Crystal record: SbFeO3 (R3c)

The starting structure is that of BiFeO3 (R3c), with Bi replaced by Sb.

Method
Structure relaxed by PBEsol in the program Quantum ESPRESSO. Also run on that structure: PBE+U (VASP; U = 4.3 eV on Fe d). Relaxed separately: the machine-learned potential PET-OMat-S.

Computing times, on virtual CPUs of a shared server
Method | k-points | One run
PBEsol (Quantum ESPRESSO) | 5×5×5 | 2.3 min on 4 CPUs
PBE+U (VASP) | 5×5×5 | not given
PET-OMat-S | n/a | under 1 s on 1 CPU
One run is the wall time to compute the 10-atom cell from scratch, at fixed geometry with those k-points, plus any analysis of its bands, orbitals and charges, which differs between methods.

Bulk SbFeO3 was computed with one antiparallel order, which can lower its symmetry. At its relaxed geometry under PBEsol, the parallel order ends about 435 meV per magnetic atom higher, and no other order was tried.

Structure
The crystal is trigonal (R3c). Its primitive cell in fractional coordinates:
a, b, c = 5.616, 5.616, 5.616 Å; α, β, γ = 59.32°, 59.32°, 59.32°
O 0.0162 0.9021 0.4244
O 0.9021 0.4244 0.0162
O 0.4244 0.0162 0.9021
O 0.5162 0.9244 0.4021
O 0.9244 0.4021 0.5162
O 0.4021 0.5162 0.9244
Fe 0.2231 0.2231 0.2231
Fe 0.7231 0.7231 0.7231
Sb 0.5112 0.5112 0.5112
Sb 0.0112 0.0112 0.0112

Properties
Property | Method and value
Band gap (eV) | PBEsol gives 0.98, PBE+U gives 2.06
Formation energy (eV/atom) | PBEsol gives −1.278
Volume per atom (Å³) | PBEsol gives 12.33, PET-OMat-S gives 13.73
Bulk modulus (GPa) | PET-OMat-S gives 52

In PBEsol the gap is nearly direct; the valence edge is mainly Fe d and O p; the conduction edge is mainly Fe d. In VASP, PBEsol gives a band gap of 0.86 eV.

Stability
At 0 K, PET-OMat-S finds no imaginary vibration in a supercell of 80 atoms.